Relaxed structures: Ru3Pt

In Ru3Pt, one Ru atom in 18 was replaced by Cu, Pd or Ag. All runs used one cell of 24 atoms, in which the atoms and the lattice relaxed.

Ru3Pt (P63/mmc), relaxed in r2SCAN:
{"group": "P6_3/mmc", "cell": {"a": 5.448, "c": 4.326}, "sites": [["Pt", "2d", "1/3", "2/3", 0.75], ["Ru", "6h", 0.1656, 0.3312, 0.25]]}

Ru3Pt (P63/mmc), relaxed in HSE06:
{"group": "P6_3/mmc", "cell": {"a": 5.416, "c": 4.292}, "sites": [["Pt", "2d", "1/3", "2/3", 0.75], ["Ru", "6h", 0.1658, 0.3317, 0.25]]}

Ru3Pt (P63/mmc), relaxed in HSEsol:
{"group": "P6_3/mmc", "cell": {"a": 5.38, "c": 4.266}, "sites": [["Pt", "2c", "1/3", "2/3", 0.25], ["Ru", "6h", 0.1659, 0.3317, 0.75]]}

Cu substituting for Ru in Ru3Pt (P63/mmc), 1 in 18, relaxed in r2SCAN:
24
Lattice="5.4455 0 4.3308 -2.7205 4.7025 4.328 -2.7205 -4.7025 4.328" pbc="T T T"
Ru -1.339 -0.771 3.223
Ru 1.343 -0.762 3.236
Ru 0.004 1.563 3.24
Ru -1.381 -3.94 5.408
Pt -2.715 -1.576 5.411
Cu 0.002 -1.566 5.411
Pt 2.719 -1.576 5.411
Ru -1.335 0.77 5.403
Ru 1.338 0.77 5.419
Ru 4.094 0.775 5.421
Ru -2.695 3.142 5.431
Pt 0.002 3.127 5.411
Pt -0.001 -3.128 7.577
Ru 2.725 -3.138 7.577
Ru -4.086 -0.774 7.566
Ru -1.339 -0.762 7.586
Ru 1.343 -0.771 7.599
Pt -2.716 1.575 7.574
Ru 0 1.563 7.583
Pt 2.725 1.574 7.577
Ru 1.369 3.928 7.585
Ru -0.021 -1.56 9.719
Ru -1.336 0.762 9.742
Ru 1.356 0.775 9.732

Cu substituting for Ru in Ru3Pt (P63/mmc), 1 in 18, relaxed in PBEsol:
24
Lattice="5.4187 0 4.3132 -2.7067 4.6795 4.3098 -2.7067 -4.6795 4.3098" pbc="T T T"
Ru -1.335 -0.77 3.213
Ru 1.337 -0.761 3.224
Ru 0.005 1.556 3.226
Ru -1.371 -3.918 5.387
Pt -2.704 -1.567 5.39
Cu 0.002 -1.557 5.389
Pt 2.708 -1.567 5.387
Ru -1.329 0.768 5.38
Ru 1.334 0.768 5.397
Ru 4.074 0.772 5.399
Ru -2.685 3.127 5.408
Pt 0.002 3.112 5.389
Pt -0.001 -3.114 7.548
Ru 2.712 -3.122 7.545
Ru -4.066 -0.772 7.536
Pt -2.702 1.566 7.539
Pt 2.712 1.565 7.545
Ru -1.332 -0.761 7.553
Ru 1.34 -0.77 7.564
Ru 0 1.556 7.551
Ru 1.364 3.908 7.552
Ru -0.017 -1.552 9.68
Ru -1.331 0.762 9.701
Ru 1.349 0.772 9.692

Cu substituting for Ru in Ru3Pt (P63/mmc), 1 in 18, relaxed in HSE06:
24
Lattice="5.4138 0 4.302 -2.705 4.6744 4.2996 -2.705 -4.6744 4.2996" pbc="T T T"
Ru -1.338 -0.764 3.192
Ru 1.341 -0.748 3.207
Ru 0.002 1.549 3.215
Ru -1.372 -3.923 5.368
Pt -2.701 -1.568 5.378
Cu 0.002 -1.562 5.375
Pt 2.704 -1.568 5.373
Ru -1.326 0.769 5.37
Ru 1.329 0.769 5.381
Ru 4.067 0.769 5.383
Ru -2.675 3.125 5.403
Pt 0.002 3.101 5.375
Pt -0.003 -3.109 7.531
Ru 2.709 -3.111 7.527
Ru -4.059 -0.771 7.518
Ru -1.338 -0.748 7.544
Ru 0.002 1.549 7.536
Pt -2.699 1.565 7.52
Pt 2.709 1.567 7.527
Ru 1.357 3.903 7.533
Ru 1.341 -0.764 7.559
Ru -0.026 -1.549 9.648
Ru -1.33 0.751 9.682
Ru 1.351 0.769 9.67

Cu substituting for Ru in Ru3Pt (P63/mmc), 1 in 18, relaxed in HSEsol:
24
Lattice="5.3764 0 4.2743 -2.6867 4.6427 4.2724 -2.6867 -4.6427 4.2724" pbc="T T T"
Ru -1.328 -0.761 3.174
Ru 1.331 -0.746 3.189
Ru 0.002 1.54 3.196
Ru -1.363 -3.894 5.336
Pt -2.682 -1.557 5.343
Cu 0.001 -1.551 5.341
Pt 2.685 -1.557 5.339
Ru -1.318 0.763 5.336
Ru 1.32 0.763 5.346
Ru 4.039 0.765 5.349
Pt 0.001 3.082 5.341
Ru -2.659 3.103 5.367
Pt -0.003 -3.088 7.482
Ru 2.689 -3.09 7.479
Ru -4.031 -0.767 7.47
Ru 1.331 -0.761 7.508
Ru -1.328 -0.746 7.494
Ru 0 1.54 7.487
Pt -2.681 1.555 7.473
Pt 2.689 1.555 7.479
Ru 1.347 3.876 7.485
Ru -0.026 -1.54 9.588
Ru -1.321 0.748 9.619
Ru 1.34 0.765 9.608

Pd substituting for Ru in Ru3Pt (P63/mmc), 1 in 18, relaxed in r2SCAN:
24
Lattice="5.4529 0 4.3405 -2.7273 4.7193 4.3415 -2.7273 -4.7193 4.3415" pbc="T T T"
Ru -1.362 -0.772 3.227
Ru 1.36 -0.766 3.23
Ru 0.01 1.564 3.249
Ru -1.383 -3.959 5.425
Pt -2.755 -1.578 5.434
Pd -0.001 -1.57 5.426
Pt 2.754 -1.578 5.419
Ru -1.355 0.796 5.416
Ru 1.354 0.796 5.437
Ru 4.1 0.774 5.438
Pt -0.001 3.135 5.426
Ru -2.716 3.157 5.441
Pt -0.002 -3.16 7.626
Ru 2.726 -3.147 7.597
Ru -4.104 -0.777 7.596
Ru -1.361 -0.766 7.623
Ru 1.36 -0.772 7.626
Pt -2.726 1.559 7.568
Ru -0.012 1.564 7.603
Pt 2.726 1.585 7.597
Ru 1.375 3.942 7.598
Ru -0.013 -1.562 9.753
Ru -1.345 0.761 9.77
Ru 1.352 0.774 9.756

Pd substituting for Ru in Ru3Pt (P63/mmc), 1 in 18, relaxed in PBEsol:
24
Lattice="5.4252 0 4.3226 -2.7131 4.6955 4.3232 -2.7131 -4.6955 4.3232" pbc="T T T"
Ru -1.355 -0.77 3.216
Ru 1.353 -0.764 3.218
Ru 0.009 1.556 3.237
Ru -1.373 -3.935 5.402
Pt -2.739 -1.571 5.412
Pd 0 -1.561 5.404
Pt 2.738 -1.571 5.395
Ru -1.349 0.791 5.393
Ru 1.348 0.791 5.414
Ru 4.079 0.772 5.414
Ru -2.704 3.141 5.416
Pt 0 3.12 5.404
Pt -2.711 1.553 7.536
Pt -0.003 -3.142 7.595
Ru 2.712 -3.132 7.565
Ru -4.081 -0.774 7.565
Ru -1.354 -0.764 7.59
Ru 1.355 -0.77 7.591
Ru -0.009 1.556 7.571
Pt 2.712 1.575 7.565
Ru 1.367 3.921 7.566
Ru -0.01 -1.554 9.715
Ru -1.341 0.76 9.729
Ru 1.345 0.772 9.716

Pd substituting for Ru in Ru3Pt (P63/mmc), 1 in 18, relaxed in HSE06:
24
Lattice="5.4186 0 4.3048 -2.7146 4.6902 4.3114 -2.7146 -4.6902 4.3114" pbc="T T T"
Ru -1.363 -0.771 3.2
Ru 1.353 -0.753 3.202
Ru 0.012 1.549 3.221
Ru -1.377 -3.935 5.384
Pt -2.75 -1.569 5.401
Pd -0.004 -1.558 5.387
Pt 2.741 -1.569 5.372
Ru -1.349 0.797 5.377
Ru 1.341 0.797 5.397
Ru 4.07 0.766 5.4
Ru -2.702 3.139 5.41
Pt -0.004 3.11 5.387
Ru 2.705 -3.116 7.539
Ru -4.087 -0.774 7.546
Pt -2.714 1.545 7.509
Pt 2.705 1.579 7.539
Ru 1.363 3.916 7.539
Pt -0.01 -3.145 7.575
Ru -1.362 -0.753 7.571
Ru 1.354 -0.771 7.573
Ru -0.021 1.549 7.552
Ru -0.022 -1.551 9.675
Ru -1.346 0.755 9.7
Ru 1.34 0.766 9.678

Pd substituting for Ru in Ru3Pt (P63/mmc), 1 in 18, relaxed in HSEsol:
24
Lattice="5.3819 0 4.2773 -2.6961 4.6588 4.2838 -2.6961 -4.6588 4.2838" pbc="T T T"
Ru -1.351 -0.766 3.182
Ru 1.344 -0.752 3.184
Ru 0.011 1.542 3.201
Pt 2.721 -1.558 5.34
Ru -1.34 0.79 5.343
Ru -1.367 -3.907 5.351
Pt -2.729 -1.558 5.364
Pd -0.004 -1.549 5.352
Ru 1.331 0.79 5.361
Ru 4.043 0.762 5.364
Ru -2.685 3.117 5.373
Pt -0.004 3.091 5.352
Pt -0.01 -3.123 7.525
Ru 2.687 -3.097 7.491
Ru -4.057 -0.77 7.497
Ru -1.352 -0.752 7.521
Ru 1.343 -0.766 7.522
Pt -2.695 1.535 7.463
Ru -0.019 1.542 7.503
Pt 2.687 1.567 7.491
Ru 1.353 3.889 7.491
Ru -0.02 -1.541 9.615
Ru -1.337 0.752 9.637
Ru 1.33 0.762 9.617

Ag substituting for Ru in Ru3Pt (P63/mmc), 1 in 18, relaxed in r2SCAN:
24
Lattice="5.4642 0 4.3557 -2.7304 4.723 4.3536 -2.7304 -4.723 4.3536" pbc="T T T"
Ru -1.373 -0.764 3.213
Ru 1.369 -0.754 3.222
Ru 0.013 1.561 3.261
Ru -1.397 -3.982 5.436
Ag 0.001 -1.575 5.443
Pt 2.766 -1.585 5.429
Ru -1.357 0.811 5.428
Pt 0.001 3.132 5.443
Pt -2.764 -1.585 5.457
Ru 1.359 0.811 5.458
Ru 4.107 0.773 5.456
Ru -2.71 3.159 5.464
Ru 2.733 -3.142 7.621
Ru -4.107 -0.777 7.615
Pt -2.727 1.556 7.584
Ru -0.01 1.561 7.625
Pt 2.733 1.59 7.621
Ru 1.38 3.946 7.624
Pt 0 -3.167 7.655
Ru -1.366 -0.754 7.664
Ru 1.376 -0.764 7.673
Ru -0.018 -1.565 9.775
Ru -1.33 0.741 9.804
Ru 1.36 0.773 9.786

Ag substituting for Ru in Ru3Pt (P63/mmc), 1 in 18, relaxed in PBEsol:
24
Lattice="5.4364 0 4.3366 -2.7165 4.6988 4.3345 -2.7165 -4.6988 4.3345" pbc="T T T"
Ru -1.365 -0.764 3.204
Ru 1.361 -0.755 3.211
Ru 0.011 1.555 3.247
Ru -1.388 -3.956 5.413
Pt -2.749 -1.576 5.432
Ag 0.001 -1.565 5.419
Pt 2.752 -1.576 5.406
Ru -1.35 0.805 5.404
Ru 1.353 0.805 5.434
Ru 4.088 0.772 5.432
Ru -2.698 3.142 5.438
Pt 0.001 3.119 5.419
Pt 0 -3.151 7.622
Ru 2.72 -3.128 7.587
Ru -4.086 -0.775 7.582
Ru -1.359 -0.755 7.627
Ru 1.368 -0.764 7.634
Pt -2.713 1.548 7.55
Ru -0.009 1.555 7.591
Pt 2.72 1.58 7.587
Ru 1.372 3.924 7.59
Ru -0.016 -1.557 9.735
Ru 1.352 0.772 9.743
Ru -1.326 0.743 9.76

Ag substituting for Ru in Ru3Pt (P63/mmc), 1 in 18, relaxed in HSE06:
24
Lattice="5.4304 0 4.3233 -2.7165 4.6963 4.3248 -2.7165 -4.6963 4.3248" pbc="T T T"
Ru -1.377 -0.759 3.183
Ru 1.366 -0.739 3.193
Ru 0.013 1.543 3.236
Ru -1.39 -3.967 5.396
Pt -2.753 -1.579 5.425
Ag -0.001 -1.566 5.405
Pt 2.751 -1.579 5.386
Ru -1.35 0.814 5.396
Ru 1.348 0.814 5.415
Ru 4.075 0.765 5.416
Ru -2.695 3.143 5.435
Pt -0.001 3.106 5.405
Pt -2.712 1.547 7.533
Pt -0.007 -3.149 7.602
Ru 2.714 -3.112 7.567
Ru -4.085 -0.774 7.569
Ru 1.375 -0.759 7.628
Ru -1.368 -0.739 7.618
Ru -0.015 1.543 7.575
Pt 2.714 1.586 7.567
Ru 1.366 3.922 7.567
Ru -0.024 -1.553 9.701
Ru -1.328 0.729 9.74
Ru 1.354 0.765 9.718

Ag substituting for Ru in Ru3Pt (P63/mmc), 1 in 18, relaxed in HSEsol:
24
Lattice="5.395 0 4.2965 -2.6971 4.664 4.296 -2.6971 -4.664 4.296" pbc="T T T"
Ru -1.365 -0.756 3.165
Ru 1.357 -0.736 3.174
Ru 0.014 1.536 3.215
Ru -1.378 -3.936 5.36
Pt -2.732 -1.568 5.388
Ag 0 -1.555 5.37
Pt 2.733 -1.568 5.353
Ru -1.34 0.806 5.359
Ru 1.341 0.806 5.381
Ru 4.049 0.761 5.382
Ru -2.676 3.12 5.398
Pt 0 3.086 5.37
Ru 2.698 -3.093 7.518
Ru -4.055 -0.77 7.517
Pt -2.692 1.537 7.484
Ru -0.013 1.536 7.526
Pt 2.698 1.574 7.518
Ru 1.359 3.894 7.52
Pt -0.005 -3.127 7.553
Ru 1.365 -0.756 7.576
Ru -1.356 -0.736 7.566
Ru -0.021 -1.544 9.638
Ru -1.318 0.728 9.677
Ru 1.347 0.761 9.655
